Crystal record: Rb2InScS4 (P2/m)

This crystal was modelled from Rb2YScS4 (P2/m) by replacing Y by In.

Method
Our DFT code relaxed the cell in r2SCAN, with our DFT code's soft PAW datasets, plane waves to 500 eV, Gaussian smearing of 0.02 eV. That geometry also served for the hybrid HSE06 (our DFT code). A copy was also relaxed with PBEsol (our DFT code).

Computing times, on virtual CPUs of a shared AMD EPYC server
Method | k-points | One run
r2SCAN (our DFT code) | 4×6×3 | 40 s on 1 CPU
PBEsol (our DFT code) | 4×6×3 | 24 s on 1 CPU
r2SCAN+D3(BJ)-ATM (our DFT code) | 4×6×3 | 22 s on 1 CPU
mBEEF (VASP) | 4×6×3 | not given
HSE06 (our DFT code) | 2×4×2 | 42 s on 1 CPU
DD-RSH-CAM+SOC (our DFT code) | 2×4×2 | 4 min on 2 CPUs
RPA@r2SCAN (VASP) | n/a | not given
One run is the wall time to compute the 8-atom cell from scratch, at fixed geometry with those k-points, plus any analysis of its bands, orbitals and charges, which differs between methods. One run of DD-RSH-CAM+SOC (our DFT code) leaves out the run for its permittivity. The RPA's time for a cell covers about twenty starts of its program, on the primitive cell and several k-meshes, which count as one run.

The formation energy's elemental references include the S8 molecule.

Properties
Property | r2SCAN | HSE06 | PBEsol
Band gap (eV) | 1.83 | 2.40 | 1.34
Formation energy (eV/atom) | −1.554 | n/a | −1.336
Volume per atom (Å³) | 24.96 | n/a | 24.25
Mean static permittivity | 13.5 | n/a | 14.9
Bulk modulus (GPa) | n/a | n/a | 49
Harmonic-mean electron mass (m_e) | 0.440 | n/a | 0.409

In r2SCAN the gap is indirect; the valence edge is mainly S p; the conduction edge is mainly In s and Sc d. The hybrid DD-RSH-CAM+SOC in our DFT code disagrees on the band gap, giving 3.06 eV.

Stability
At 0 K, r2SCAN finds no imaginary vibration at the zone centre. The RPA's numerical error is about 5 meV per atom in a crystal with a clear gap and 15 in one without, or at times three times that, so it doesn't resolve smaller differences. In RPA@r2SCAN (VASP), at the r2SCAN geometry, this crystal's formation energy from the elements is −1.609 eV/atom.

Structure
data_Rb2InScS4
_symmetry_space_group_name_H-M 'P2/m'
_symmetry_Int_Tables_number 10
_cell_length_a 6.783
_cell_length_b 3.876
_cell_length_c 7.934
_cell_angle_alpha 90
_cell_angle_beta 106.8
_cell_angle_gamma 90
loop_
_atom_site_label
_atom_site_fract_x
_atom_site_fract_y
_atom_site_fract_z
S1 0.2302 0 0.6844
S2 0.2785 0.5 0.3143
Sc1 0.5 0 0.5
Rb1 0 0 0
Rb2 0.5 0.5 0
In1 0 0.5 0.5